Relaxed structures: MnFe2Pd4Ni5

In MnFe2Pd4Ni5, one Mn atom in 4 was replaced by Cu or Zn. All runs used one cell of 48 atoms, in which the atoms and the lattice relaxed.

Cu substituting for Mn in MnFe2Pd4Ni5 (P4/mmm), 1 in 4, spin-polarized, relaxed in PBEsol:
{"group": "I4/mmm", "cell": {"a": 7.379, "c": 21.546}, "sites": [["Cu", "2a", 0, 0, 0], ["Fe", "4e", 0, 0, 0.1567], ["Fe", "4e", 0, 0, 0.3431], ["Fe", "8g", 0, 0.5, 0.155], ["Mn", "2b", 0, 0, 0.5], ["Mn", "4c", 0, 0.5, 0], ["Ni", "8h", 0.2491, 0.2491, 0.5], ["Ni", "16n", 0, 0.2491, 0.4232], ["Ni", "16n", 0, 0.2505, 0.0763], ["Pd", "16m", 0.2494, 0.2494, 0.1577], ["Pd", "16n", 0, 0.2501, 0.2502]]}

Zn substituting for Mn in MnFe2Pd4Ni5 (P4/mmm), 1 in 4, spin-polarized, relaxed in PBEsol:
{"group": "I4/mmm", "cell": {"a": 7.377, "c": 21.599}, "sites": [["Fe", "4e", 0, 0, 0.1569], ["Fe", "4e", 0, 0, 0.3431], ["Fe", "8g", 0, 0.5, 0.1556], ["Mn", "2b", 0, 0, 0.5], ["Mn", "4c", 0, 0.5, 0], ["Ni", "8h", 0.2482, 0.2482, 0.5], ["Ni", "16n", 0, 0.2493, 0.4231], ["Ni", "16n", 0, 0.2517, 0.0768], ["Pd", "16m", 0.2497, 0.2497, 0.1578], ["Pd", "16n", 0, 0.2501, 0.2501], ["Zn", "2a", 0, 0, 0]]}
